Relaxed structures: TiO2

In TiO2, every Ti atom was replaced by Ge, Zr or Hf. Each began in the structure of TiO2, and the atoms and the lattice relaxed within its symmetry.

GeO2 (I41/amd), relaxed in PBEsol (VASP):
{"group": "I4_1/amd", "origin": 2, "cell": {"a": 3.722, "c": 9.106}, "sites": [["Ge", "4b", 0, 0.25, 0.375], ["O", "8e", 0, 0.25, 0.1688]]}

HfO2 (I41/amd), relaxed in LDA (Quantum ESPRESSO):
{"group": "I4_1/amd", "origin": 2, "cell": {"a": 3.925, "c": 10.368}, "sites": [["Hf", "4b", 0, 0.25, 0.375], ["O", "8e", 0, 0.25, 0.173]]}

HfO2 (I41/amd), held on the lattice of TiO2, relaxed in PBEsol (VASP):
{"group": "I4_1/amd", "origin": 2, "cell": {"a": 3.773, "c": 9.565}, "sites": [["Hf", "4b", 0, 0.25, 0.375], ["O", "8e", 0, 0.25, 0.1637]]}

HfO2 (I41/amd), held on the lattice of TiO2, relaxed in LDA (Quantum ESPRESSO):
{"group": "I4_1/amd", "origin": 2, "cell": {"a": 3.737, "c": 9.458}, "sites": [["Hf", "4b", 0, 0.25, 0.375], ["O", "8e", 0, 0.25, 0.1637]]}
